Relaxed structures: Pd3S

A uniaxial stress strained Pd3S along [100]. Positive strain is tensile. The atoms and the rest of the lattice relaxed, so that the only stress is the imposed one.

Pd3S (Cmcm), -3% uniaxial strain along [100], relaxed in r2SCAN:
{"group": "Cmcm", "cell": {"a": 7.138, "b": 5.403, "c": 6.529}, "sites": [["Pd", "4a", 0, 0, 0], ["Pd", "8g", 0.1933, 0.3453, 0.25], ["S", "4c", 0, 0.3041, 0.75]]}

Pd3S (Cmcm), -3% uniaxial strain along [100], relaxed in PBEsol:
{"group": "Cmcm", "cell": {"a": 7.102, "b": 5.385, "c": 6.338}, "sites": [["Pd", "4a", 0, 0, 0], ["Pd", "8g", 0.1938, 0.3438, 0.25], ["S", "4c", 0, 0.3089, 0.75]]}

Pd3S (Cmcm), -3% uniaxial strain along [100], relaxed in HSE06:
{"group": "Cmcm", "cell": {"a": 7.139, "b": 5.379, "c": 6.52}, "sites": [["Pd", "4a", 0, 0, 0], ["Pd", "8g", 0.1943, 0.3521, 0.25], ["S", "4c", 0, 0.2999, 0.75]]}

Pd3S (Cmcm), -3% uniaxial strain along [100], relaxed in HISS:
{"group": "Cmcm", "cell": {"a": 7.173, "b": 5.35, "c": 6.511}, "sites": [["Pd", "4a", 0, 0, 0], ["Pd", "8g", 0.1946, 0.3546, 0.25], ["S", "4c", 0, 0.2989, 0.75]]}

Pd3S (Cmcm), -1.5% uniaxial strain along [100], relaxed in r2SCAN:
{"group": "Cmcm", "cell": {"a": 7.248, "b": 5.376, "c": 6.472}, "sites": [["Pd", "4a", 0, 0, 0], ["Pd", "8g", 0.1938, 0.345, 0.25], ["S", "4c", 0, 0.306, 0.75]]}

Pd3S (Cmcm), -1.5% uniaxial strain along [100], relaxed in PBEsol:
{"group": "Cmcm", "cell": {"a": 7.212, "b": 5.361, "c": 6.272}, "sites": [["Pd", "4a", 0, 0, 0], ["Pd", "8g", 0.1944, 0.3438, 0.25], ["S", "4c", 0, 0.3111, 0.75]]}

Pd3S (Cmcm), -1.5% uniaxial strain along [100], relaxed in HSE06:
{"group": "Cmcm", "cell": {"a": 7.25, "b": 5.356, "c": 6.453}, "sites": [["Pd", "4a", 0, 0, 0], ["Pd", "8g", 0.1946, 0.3524, 0.25], ["S", "4c", 0, 0.3022, 0.75]]}

Pd3S (Cmcm), -1.5% uniaxial strain along [100], relaxed in HISS:
{"group": "Cmcm", "cell": {"a": 7.284, "b": 5.328, "c": 6.439}, "sites": [["Pd", "4a", 0, 0, 0], ["Pd", "8g", 0.1948, 0.3552, 0.25], ["S", "4c", 0, 0.3017, 0.75]]}

Pd3S (Cmcm), +1.5% uniaxial strain along [100], relaxed in r2SCAN:
{"group": "Cmcm", "cell": {"a": 7.469, "b": 5.333, "c": 6.335}, "sites": [["Pd", "4a", 0, 0, 0], ["Pd", "8g", 0.1952, 0.3458, 0.25], ["S", "4c", 0, 0.3115, 0.75]]}

Pd3S (Cmcm), +1.5% uniaxial strain along [100], relaxed in PBEsol:
{"group": "Cmcm", "cell": {"a": 7.432, "b": 5.323, "c": 6.125}, "sites": [["Pd", "4a", 0, 0, 0], ["Pd", "8g", 0.1961, 0.3445, 0.25], ["S", "4c", 0, 0.3169, 0.75]]}

Pd3S (Cmcm), +1.5% uniaxial strain along [100], relaxed in HSE06:
{"group": "Cmcm", "cell": {"a": 7.471, "b": 5.316, "c": 6.301}, "sites": [["Pd", "4a", 0, 0, 0], ["Pd", "8g", 0.1954, 0.354, 0.25], ["S", "4c", 0, 0.3086, 0.75]]}

Pd3S (Cmcm), +1.5% uniaxial strain along [100], relaxed in HISS:
{"group": "Cmcm", "cell": {"a": 7.506, "b": 5.29, "c": 6.285}, "sites": [["Pd", "4a", 0, 0, 0], ["Pd", "8g", 0.1952, 0.3572, 0.25], ["S", "4c", 0, 0.3086, 0.75]]}

Pd3S (Cmcm), +3% uniaxial strain along [100], relaxed in r2SCAN:
{"group": "Cmcm", "cell": {"a": 7.579, "b": 5.315, "c": 6.26}, "sites": [["Pd", "4a", 0, 0, 0], ["Pd", "8g", 0.196, 0.3467, 0.25], ["S", "4c", 0, 0.3147, 0.75]]}

Pd3S (Cmcm), +3% uniaxial strain along [100], relaxed in PBEsol:
{"group": "Cmcm", "cell": {"a": 7.542, "b": 5.305, "c": 6.047}, "sites": [["Pd", "4a", 0, 0, 0], ["Pd", "8g", 0.197, 0.3453, 0.25], ["S", "4c", 0, 0.3202, 0.75]]}

Pd3S (Cmcm), +3% uniaxial strain along [100], relaxed in HSE06:
{"group": "Cmcm", "cell": {"a": 7.581, "b": 5.297, "c": 6.228}, "sites": [["Pd", "4a", 0, 0, 0], ["Pd", "8g", 0.1956, 0.3549, 0.25], ["S", "4c", 0, 0.3119, 0.75]]}

Pd3S (Cmcm), +3% uniaxial strain along [100], relaxed in HISS:
{"group": "Cmcm", "cell": {"a": 7.617, "b": 5.272, "c": 6.214}, "sites": [["Pd", "4a", 0, 0, 0], ["Pd", "8g", 0.1953, 0.358, 0.25], ["S", "4c", 0, 0.3118, 0.75]]}

Pd3S (Cmcm), +3% uniaxial strain along [100], other dimensions held, relaxed in r2SCAN:
{"group": "Cmcm", "cell": {"a": 7.579, "b": 5.354, "c": 6.407}, "sites": [["Pd", "4a", 0, 0, 0], ["Pd", "8g", 0.1952, 0.349, 0.25], ["S", "4c", 0, 0.3092, 0.75]]}

Pd3S (Cmcm), +3% uniaxial strain along [100], other dimensions held, relaxed in PBEsol:
{"group": "Cmcm", "cell": {"a": 7.542, "b": 5.341, "c": 6.201}, "sites": [["Pd", "4a", 0, 0, 0], ["Pd", "8g", 0.1961, 0.3472, 0.25], ["S", "4c", 0, 0.3147, 0.75]]}

Pd3S (Cmcm), +3% uniaxial strain along [100], other dimensions held, relaxed in HSE06:
{"group": "Cmcm", "cell": {"a": 7.581, "b": 5.334, "c": 6.381}, "sites": [["Pd", "4a", 0, 0, 0], ["Pd", "8g", 0.1952, 0.3581, 0.25], ["S", "4c", 0, 0.3061, 0.75]]}

Pd3S (Cmcm), +3% uniaxial strain along [100], other dimensions held, relaxed in HISS:
{"group": "Cmcm", "cell": {"a": 7.617, "b": 5.309, "c": 6.359}, "sites": [["Pd", "4a", 0, 0, 0], ["Pd", "8g", 0.1949, 0.3615, 0.25], ["S", "4c", 0, 0.3062, 0.75]]}
